Relaxed structures: CsRbClI

Films of CsRbClI with (11-20) faces were cut to different thicknesses. Each has the bulk's composition, and bare surfaces. The in-plane lattice was held at the bulk's, and all atoms relaxed.

The (11-20) surface of CsRbClI (R3m), 5.1 Å film, relaxed in PBE (VASP):
8
Lattice="8.9871 -0.0001 0 -2.9112 8.3676 0 0 0 15.5583" pbc="T T F"
I 4.473 6.408 6.254
Cs -1.259 3.977 6.536
Rb 4.311 0.159 6.882
Cl 1.589 2.008 7.003
Cl 0.133 6.192 8.556
Rb 2.855 4.342 8.676
Cs -2.714 8.16 9.022
I 5.928 2.224 9.305

The (11-20) surface of CsRbClI (R3m), 7.7 Å film, relaxed in PBE (VASP):
12
Lattice="8.9871 -0.0001 0 -2.9112 8.3676 0 0 0 18.1165" pbc="T T F"
I 4.312 6.283 6.274
Cs -1.034 4.139 6.483
Rb 4.208 0.075 6.768
Cl 1.629 2.05 6.859
I 6.005 2.21 9.058
Rb 2.898 4.207 9.058
Cl 0.134 6.266 9.058
Cs -2.836 8.245 9.058
Rb 4.208 0.075 11.349
Cl 1.629 2.05 11.257
Cs -1.034 4.139 11.633
I 4.312 6.283 11.842

The (11-20) surface of CsRbClI (R3m), 10.2 Å film, relaxed in PBE (VASP):
16
Lattice="8.9871 -0.0001 0 -2.9112 8.3676 0 0 0 20.6748" pbc="T T F"
I 4.428 6.32 6.265
Cs -1.168 4.121 6.484
Rb 4.211 0.011 6.73
Cl 1.643 2.101 6.829
Rb 2.881 4.251 8.899
Cl 0.127 6.226 8.885
I 5.917 2.102 9.021
Cs -2.723 8.339 8.978
Cs -1.267 4.156 11.697
I 4.462 6.286 11.654
Rb 4.337 0.067 11.776
Cl 1.582 2.042 11.79
Cl 0.187 6.284 13.845
Rb 2.755 4.195 13.945
Cs -2.624 8.304 14.191
I 5.884 2.137 14.41
